Relaxed structures: HfTa2Nb3C6

In HfTa2Nb3C6, every Nb atom was replaced by V or W. Each began in the structure of HfTa2Nb3C6, and the atoms and the lattice relaxed within its symmetry.

HfTa2Nb3C6 (P4mm), relaxed in PBEsol:
{"group": "P4mm", "cell": {"a": 3.164, "c": 13.385}, "sites": [["C", "1a", 0, 0, 0.1667], ["C", "1a", 0, 0, 0.5016], ["C", "1a", 0, 0, 0.8319], ["C", "1b", 0.5, 0.5, 0.3364], ["C", "1b", 0.5, 0.5, 0.6658], ["C", "1b", 0.5, 0.5, 0.9975], ["Hf", "1b", 0.5, 0.5, 0.1667], ["Nb", "1a", 0, 0, 0.335], ["Nb", "1a", 0, 0, 0.9976], ["Nb", "1b", 0.5, 0.5, 0.8322], ["Ta", "1a", 0, 0, 0.6675], ["Ta", "1b", 0.5, 0.5, 0.501]]}

HfTa2V3C6 (P4mm), relaxed in PBEsol:
{"group": "P4mm", "cell": {"a": 3.075, "c": 12.922}, "sites": [["C", "1a", 0, 0, 0.1647], ["C", "1a", 0, 0, 0.498], ["C", "1a", 0, 0, 0.8398], ["C", "1b", 0.5, 0.5, 0.3336], ["C", "1b", 0.5, 0.5, 0.6723], ["C", "1b", 0.5, 0.5, 0.9919], ["Hf", "1b", 0.5, 0.5, 0.1631], ["Ta", "1a", 0, 0, 0.6746], ["Ta", "1b", 0.5, 0.5, 0.4975], ["V", "1a", 0, 0, 0.331], ["V", "1a", 0, 0, 0.9946], ["V", "1b", 0.5, 0.5, 0.839]]}

HfTa2W3C6 (P4mm), unstable to distortion according to a learned potential, relaxed in PBEsol:
{"group": "P4mm", "cell": {"a": 3.122, "c": 13.214}, "sites": [["C", "1a", 0, 0, 0.1656], ["C", "1a", 0, 0, 0.4998], ["C", "1a", 0, 0, 0.8354], ["C", "1b", 0.5, 0.5, 0.3349], ["C", "1b", 0.5, 0.5, 0.6675], ["C", "1b", 0.5, 0.5, 0.9964], ["Hf", "1b", 0.5, 0.5, 0.1661], ["Ta", "1a", 0, 0, 0.6691], ["Ta", "1b", 0.5, 0.5, 0.5], ["W", "1a", 0, 0, 0.0004], ["W", "1a", 0, 0, 0.3321], ["W", "1b", 0.5, 0.5, 0.8327]]}

HfTa2W3C6 (P4mm), held on the lattice of HfTa2Nb3C6, relaxed in r2SCAN:
{"group": "P4mm", "cell": {"a": 3.185, "c": 13.469}, "sites": [["C", "1a", 0, 0, 0.1649], ["C", "1a", 0, 0, 0.5005], ["C", "1a", 0, 0, 0.8351], ["C", "1b", 0.5, 0.5, 0.3352], ["C", "1b", 0.5, 0.5, 0.6676], ["C", "1b", 0.5, 0.5, 0.996], ["Hf", "1b", 0.5, 0.5, 0.1661], ["Ta", "1a", 0, 0, 0.6702], ["Ta", "1b", 0.5, 0.5, 0.499], ["W", "1a", 0, 0, 0.3327], ["W", "1a", 0, 0, 0.9989], ["W", "1b", 0.5, 0.5, 0.8338]]}

HfTa2W3C6 (P4mm), held on the lattice of HfTa2Nb3C6, relaxed in PBEsol:
{"group": "P4mm", "cell": {"a": 3.164, "c": 13.385}, "sites": [["C", "1a", 0, 0, 0.1654], ["C", "1a", 0, 0, 0.4999], ["C", "1a", 0, 0, 0.8355], ["C", "1b", 0.5, 0.5, 0.3351], ["C", "1b", 0.5, 0.5, 0.6677], ["C", "1b", 0.5, 0.5, 0.996], ["Hf", "1b", 0.5, 0.5, 0.166], ["Ta", "1a", 0, 0, 0.6695], ["Ta", "1b", 0.5, 0.5, 0.4998], ["W", "1a", 0, 0, 0.0001], ["W", "1a", 0, 0, 0.3322], ["W", "1b", 0.5, 0.5, 0.8329]]}
